Relaxed structures: VCr3

In VCr3, every V atom was replaced by Ti or Nb. Each began in the structure of VCr3, and the atoms and the lattice relaxed within its symmetry.

VCr3 (Immm), relaxed in PBEsol (our DFT code):
{"group": "Immm", "cell": {"a": 2.845, "b": 4.02, "c": 8.055}, "sites": [["Cr", "2c", 0, 0, 0.5], ["Cr", "4j", 0, 0.5, 0.2472], ["V", "2a", 0, 0, 0]]}

VCr3 (Immm), relaxed in TM (VASP):
{"group": "Immm", "cell": {"a": 2.854, "b": 4.036, "c": 8.079}, "sites": [["Cr", "2c", 0, 0, 0.5], ["Cr", "4j", 0, 0.5, 0.2462], ["V", "2a", 0, 0, 0]]}

VCr3 (Immm), relaxed in HSE12s (our DFT code):
{"group": "Immm", "cell": {"a": 2.834, "b": 3.991, "c": 8.069}, "sites": [["Cr", "2c", 0, 0, 0.5], ["Cr", "4j", 0, 0.5, 0.2451], ["V", "2a", 0, 0, 0]]}

VCr3 (Immm), relaxed in HSE06 (our DFT code):
{"group": "Immm", "cell": {"a": 2.842, "b": 4.0, "c": 8.087}, "sites": [["Cr", "2c", 0, 0, 0.5], ["Cr", "4j", 0, 0.5, 0.2457], ["V", "2a", 0, 0, 0]]}

VCr3 (Immm), relaxed in WC (SIESTA):
{"group": "Immm", "cell": {"a": 2.853, "b": 4.03, "c": 8.077}, "sites": [["Cr", "2c", 0, 0, 0.5], ["Cr", "4j", 0, 0.5, 0.2472], ["V", "2a", 0, 0, 0]]}

TiCr3 (Immm), relaxed in r2SCAN (our DFT code):
{"group": "Immm", "cell": {"a": 2.914, "b": 4.102, "c": 8.309}, "sites": [["Cr", "2c", 0, 0, 0.5], ["Cr", "4j", 0, 0.5, 0.2382], ["Ti", "2a", 0, 0, 0]]}

TiCr3 (Immm), relaxed in PBEsol (our DFT code):
{"group": "Immm", "cell": {"a": 2.891, "b": 4.092, "c": 8.22}, "sites": [["Cr", "2c", 0, 0, 0.5], ["Cr", "4j", 0, 0.5, 0.2396], ["Ti", "2a", 0, 0, 0]]}

TiCr3 (Immm), relaxed in TM (VASP):
{"group": "Immm", "cell": {"a": 2.904, "b": 4.109, "c": 8.238}, "sites": [["Cr", "2c", 0, 0, 0.5], ["Cr", "4j", 0, 0.5, 0.2383], ["Ti", "2a", 0, 0, 0]]}

TiCr3 (Immm), relaxed in HSE06 (our DFT code):
{"group": "Immm", "cell": {"a": 2.9, "b": 4.011, "c": 8.409}, "sites": [["Cr", "2c", 0, 0, 0.5], ["Cr", "4j", 0, 0.5, 0.2367], ["Ti", "2a", 0, 0, 0]]}

NbCr3 (Immm), relaxed in PBEsol (our DFT code):
{"group": "Immm", "cell": {"a": 2.948, "b": 4.188, "c": 8.292}, "sites": [["Cr", "2c", 0, 0, 0.5], ["Cr", "4j", 0, 0.5, 0.2434], ["Nb", "2a", 0, 0, 0]]}

NbCr3 (Immm), relaxed in TM (VASP):
{"group": "Immm", "cell": {"a": 2.955, "b": 4.205, "c": 8.307}, "sites": [["Cr", "2c", 0, 0, 0.5], ["Cr", "4j", 0, 0.5, 0.2422], ["Nb", "2a", 0, 0, 0]]}

NbCr3 (Immm), relaxed in HSE12s (our DFT code):
{"group": "Immm", "cell": {"a": 2.95, "b": 4.219, "c": 8.262}, "sites": [["Cr", "2c", 0, 0, 0.5], ["Cr", "4j", 0, 0.5, 0.2399], ["Nb", "2a", 0, 0, 0]]}

NbCr3 (Immm), relaxed in HSE06 (our DFT code):
{"group": "Immm", "cell": {"a": 2.949, "b": 4.2, "c": 8.306}, "sites": [["Cr", "2c", 0, 0, 0.5], ["Cr", "4j", 0, 0.5, 0.241], ["Nb", "2a", 0, 0, 0]]}

NbCr3 (Immm), relaxed in WC (SIESTA):
{"group": "Immm", "cell": {"a": 2.956, "b": 4.2, "c": 8.308}, "sites": [["Cr", "2c", 0, 0, 0.5], ["Cr", "4j", 0, 0.5, 0.2432], ["Nb", "2a", 0, 0, 0]]}

NbCr3 (Immm), held on the lattice of VCr3, relaxed in r2SCAN (our DFT code):
{"group": "Immm", "cell": {"a": 2.862, "b": 4.043, "c": 8.104}, "sites": [["Cr", "2c", 0, 0, 0.5], ["Cr", "4j", 0, 0.5, 0.2436], ["Nb", "2a", 0, 0, 0]]}

NbCr3 (Immm), held on the lattice of VCr3, relaxed in PBEsol (our DFT code):
{"group": "Immm", "cell": {"a": 2.845, "b": 4.02, "c": 8.055}, "sites": [["Cr", "2c", 0, 0, 0.5], ["Cr", "4j", 0, 0.5, 0.2443], ["Nb", "2a", 0, 0, 0]]}

NbCr3 (Immm), held on the lattice of VCr3, relaxed in TM (VASP):
{"group": "Immm", "cell": {"a": 2.854, "b": 4.036, "c": 8.078}, "sites": [["Cr", "2c", 0, 0, 0.5], ["Cr", "4j", 0, 0.5, 0.2431], ["Nb", "2a", 0, 0, 0]]}

NbCr3 (Immm), held on the lattice of VCr3, relaxed in HSE06 (our DFT code):
{"group": "Immm", "cell": {"a": 2.842, "b": 4.0, "c": 8.088}, "sites": [["Cr", "2c", 0, 0, 0.5], ["Cr", "4j", 0, 0.5, 0.2424], ["Nb", "2a", 0, 0, 0]]}
